Crystal record: MgSc2Hf (P4/mmm)

The starting structure is a calculated one from the Open Quantum Materials Database.

How was it computed?
r2SCAN: meta-GGA DFT (our DFT code), gave the structure
HSE06: hybrid DFT (our DFT code), relaxed for itself

Computing times, on virtual CPUs of a shared AMD EPYC server
Method | k-points | One run
r2SCAN (our DFT code) | 12×12×4 | 36 s on 1 CPU
MS1 (VASP) | 12×12×4 | not given
r2SCAN+SOC (our DFT code) | 12×12×4 | 74 s on 1 CPU
HSE06 (our DFT code) | 10×10×3 | 62 s on 2 CPUs
One run is the wall time to compute the 4-atom cell from scratch, at fixed geometry with those k-points, plus any analysis of its bands, orbitals and charges, which differs between methods.

The plasma energy is the unscreened one, from the bands' slopes on the Fermi surface, which was sampled on a fine grid of its own, and not on the k-mesh. It is not the plasmon's energy, which is shifted by transitions between bands. Among metals that have been measured, Drude fits to optical data mostly come within 10% of such values for simple and noble metals. They are up to about 40% lower for transition metals and their compounds, and lower still for strongly correlated ones. The mean over directions is a root mean square, and can be far from the value in any one direction: here the values in the basal plane and along c differ by a factor of up to 2.1. Spin-orbit coupling can matter with Hf: in tests on metals with 5d elements, it lowered the plasma energy by 5% typically and 17% at most. The resistivity is only the part that phonons cause in a perfect, ordered crystal, by the Boltzmann equation with harmonic phonons and no thermal expansion. In tests, half of 74 compounds measured 1.1 to 2 times r2SCAN's value, or 1.2 to 2.1 times PBEsol's, in part from their defects. A quarter measured more, carbides often several times as much, and a few about a third less than was computed. Spin-orbit coupling is left out, and can matter with Hf: in tests with Ta, W, Re, Ir and Pt, leaving it out put the resistivity 4 to 36% low. The mean over directions is the inverse of the mean conductivity, and is near a polycrystal's value. HSE06 tends to make a metal's bands too wide and its moments too large, so a GGA is often nearer to measurement.

What does the calculation predict?
Property | r2SCAN | HSE06
Formation energy (eV/atom) | −0.037 | −0.041
Volume per atom (Å³) | 23.43 | 23.62
Resistivity from phonons at 300 K (mean over directions), in μΩ cm | 55.7 | n/a
Drude plasma energy (mean over directions), in eV | 2.99 | n/a

It has no band gap in r2SCAN, and the states at the Fermi level are mainly Sc d and Hf d. It has none in HSE06 either.

What is known of its stability?
At 0 K, r2SCAN finds no imaginary vibration in a supercell of 128 atoms.

Where are the atoms?
data_MgSc2Hf
_symmetry_space_group_name_H-M 'P4/mmm'
_symmetry_Int_Tables_number 123
_cell_length_a 3.253
_cell_length_b 3.253
_cell_length_c 8.857
_cell_angle_alpha 90
_cell_angle_beta 90
_cell_angle_gamma 90
loop_
_atom_site_label
_atom_site_fract_x
_atom_site_fract_y
_atom_site_fract_z
Mg1 0.5 0.5 0
Sc1 0 0 0.2568
Hf1 0.5 0.5 0.5